Relaxed structures: CdHgS2

The outermost plane of S on both faces of a (100) film of CdHgS2 was replaced by Se or Te. The film has 20 atoms in its cell. They relaxed, at the in-plane lattice that an earlier step gave it.

A (100) film of CdHgS2, about 10 Å thick ({110} on the underlying cubic axes), relaxed in PBEsol:
20
Lattice="4.141 0 0 0 11.6735 0 0 0 21.2821" pbc="T T F"
S 2.071 11.653 6.325
S 2.071 5.853 6.366
Cd 0 4.702 6.972
Hg 0 10.5 6.991
Hg 2.071 1.337 8.443
Cd 2.071 7.166 8.501
S 0 2.827 8.587
S 0 8.616 8.607
Cd 0 4.292 10.641
S 2.071 5.76 10.641
Hg 0 10.162 10.641
S 2.071 11.642 10.641
S 0 2.827 12.695
S 0 8.616 12.675
Hg 2.071 1.337 12.839
Cd 2.071 7.166 12.781
Cd 0 4.702 14.31
Hg 0 10.5 14.291
S 2.071 5.853 14.916
S 2.071 11.653 14.957

A (100) film of CdHgS2, about 10 Å thick ({110} on the underlying cubic axes), relaxed in r2SCAN:
20
Lattice="4.141 0 0 0 11.6735 0 0 0 21.2821" pbc="T T F"
S 2.071 11.668 6.235
S 2.071 5.869 6.292
Cd 0 4.685 6.88
Hg 0 10.486 6.913
Hg 2.071 1.314 8.39
Cd 2.071 7.153 8.463
S 0 2.84 8.55
S 0 8.629 8.575
Cd 0 4.277 10.641
S 2.071 5.772 10.641
Hg 0 10.161 10.641
S 2.071 11.664 10.641
S 0 2.84 12.732
S 0 8.629 12.707
Cd 2.071 7.153 12.819
Hg 2.071 1.314 12.892
Cd 0 4.685 14.402
Hg 0 10.486 14.37
S 2.071 5.869 14.99
S 2.071 11.668 15.047

A (100) film of CdHgS2, about 10 Å thick ({110} on the underlying cubic axes), with Se for the outermost S, relaxed in PBEsol:
20
Lattice="4.141 0 0 0 11.6735 0 0 0 21.6318" pbc="T T F"
Se 2.071 0.029 6.319
Se 2.071 5.929 6.365
Cd 0 4.645 7.123
Hg 0 10.411 7.145
Hg 2.071 1.322 8.586
Cd 2.071 7.157 8.672
S 0 2.826 8.774
S 0 8.613 8.817
S 2.071 0.003 10.816
Cd 0 4.299 10.816
S 2.071 5.765 10.816
Hg 0 10.209 10.816
S 0 8.613 12.815
S 0 2.826 12.857
Hg 2.071 1.322 13.046
Cd 2.071 7.157 12.96
Cd 0 4.645 14.509
Hg 0 10.411 14.487
Se 2.071 0.029 15.312
Se 2.071 5.929 15.267

A (100) film of CdHgS2, about 10 Å thick ({110} on the underlying cubic axes), with Se for the outermost S, relaxed in r2SCAN:
20
Lattice="4.141 0 0 0 11.6735 0 0 0 21.6318" pbc="T T F"
Se 2.071 0.031 6.228
Se 2.071 5.952 6.295
Cd 0 4.635 7.033
Hg 0 10.389 7.07
Hg 2.071 1.298 8.518
Cd 2.071 7.144 8.639
S 0 2.838 8.732
S 0 8.628 8.795
S 2.071 0.039 10.816
Cd 0 4.275 10.816
S 2.071 5.769 10.816
Hg 0 10.228 10.816
S 0 8.628 12.837
S 0 2.838 12.9
Cd 2.071 7.144 12.993
Hg 2.071 1.298 13.114
Cd 0 4.635 14.598
Hg 0 10.389 14.562
Se 2.071 5.952 15.337
Se 2.071 0.031 15.404

A (100) film of CdHgS2, about 10 Å thick ({110} on the underlying cubic axes), with Te for the outermost S, relaxed in PBEsol:
20
Lattice="4.141 0 0 0 11.6735 0 0 0 21.6318" pbc="T T F"
Te 2.071 0.098 6.088
Te 2.071 6.006 6.121
Cd 0 4.538 7.074
Hg 0 10.307 7.098
Hg 2.071 1.31 8.557
Cd 2.071 7.154 8.653
S 0 2.827 8.809
S 0 8.617 8.85
S 2.071 0.038 10.816
Cd 0 4.338 10.816
S 2.071 5.796 10.816
Hg 0 10.256 10.816
S 0 2.827 12.823
S 0 8.617 12.782
Cd 2.071 7.154 12.979
Hg 2.071 1.31 13.075
Hg 0 10.307 14.534
Cd 0 4.538 14.558
Te 2.071 0.098 15.544
Te 2.071 6.006 15.51

A (100) film of CdHgS2, about 10 Å thick ({110} on the underlying cubic axes), with Te for the outermost S, relaxed in r2SCAN:
20
Lattice="4.141 0 0 0 11.6735 0 0 0 21.6318" pbc="T T F"
Te 2.071 0.078 5.99
Te 2.071 6.044 6.049
Cd 0 4.542 6.992
Hg 0 10.271 7.03
Hg 2.071 1.284 8.471
Cd 2.071 7.142 8.628
S 0 2.838 8.756
S 0 8.631 8.843
S 2.071 0.093 10.816
Cd 0 4.302 10.816
S 2.071 5.787 10.816
Hg 0 10.298 10.816
S 0 8.631 12.789
S 0 2.838 12.876
Cd 2.071 7.142 13.003
Hg 2.071 1.284 13.161
Cd 0 4.542 14.64
Hg 0 10.271 14.602
Te 2.071 0.078 15.641
Te 2.071 6.044 15.583
